BeHgGe2P4 (Ama2)

BeHgGe2P4 was derived from BeCdGe2P4 (I-4) by replacing Cd by Hg, then rearranging the Be and Ge atoms into a pattern of space group Ama2.

Structure relaxed by HSE06 in the program VASP. Relaxed separately: r2SCAN (VASP) and the machine-learned potential PET-MAD-S 1.6.

Computing times, on virtual CPUs of a shared Intel Xeon server
Method | k-points | One run
HSE06 (VASP) | 3×3×2 | not given
r2SCAN (VASP) | 4×4×3 | not given
TASK (GPAW) | 4×4×3 | 3.8 min on 4 CPUs
B3LYP (VASP) | 2×2×2 | not given
PET-MAD-S 1.6 | n/a | under 1 s on 1 CPU
One run is the wall time to compute the 16-atom cell from scratch, at fixed geometry with those k-points, plus any analysis of its bands, orbitals and charges, which differs between methods. Semilocal runs correct the energies, forces and stresses of HSE06 (VASP) for a coarse k-mesh, and a single run's time leaves them out.

Spin-orbit coupling is left out of the properties listed below, though the crystal holds Hg. The formation energy's elemental references include orthorhombic P. The HSE06 k-mesh is coarse, which can put its gap about 0.05 eV off.

The crystal is orthorhombic (Ama2). Its primitive cell in extended XYZ format, in Å:
16
Lattice="-2.7186 2.7186 5.3491 2.7186 -2.7186 5.3491 5.427 5.427 0" pbc="T T T"
Be 0 0 0.072
Be 2.713 2.713 0.072
Ge 2.713 2.713 5.294
Ge 0 0 5.294
Ge 0.086 2.628 2.665
Ge 5.341 2.799 2.665
P -1.348 1.508 4.122
P 4.222 1.366 4.122
P 1.412 1.301 6.706
P 4.174 3.967 1.089
P 1.205 4.061 4.122
P 6.775 3.919 4.122
P 1.253 1.46 1.089
P 4.015 4.126 6.706
Hg 2.583 0.131 2.675
Hg 2.844 5.296 2.675

Band gap (eV): HSE06 gives 0.62, r2SCAN gives 0.11
Formation energy (eV/atom): HSE06 gives −0.112, r2SCAN gives −0.106, PET-MAD-S 1.6 gives −0.124
Volume per atom (Å³): HSE06 gives 19.73, r2SCAN gives 19.83, PET-MAD-S 1.6 gives 19.90
Bulk modulus (GPa): PET-MAD-S 1.6 gives 76

In HSE06 the valence edge is mainly P p; the conduction edge is mainly Ge s and P s. The hybrid B3LYP in the program VASP disagrees on the band gap, giving 1.01 eV.

At 0 K, PET-MAD-S 1.6 finds no imaginary vibration in a supercell of 64 atoms. In HSE06 another ordering, of space group C2, lies 27 meV/atom lower.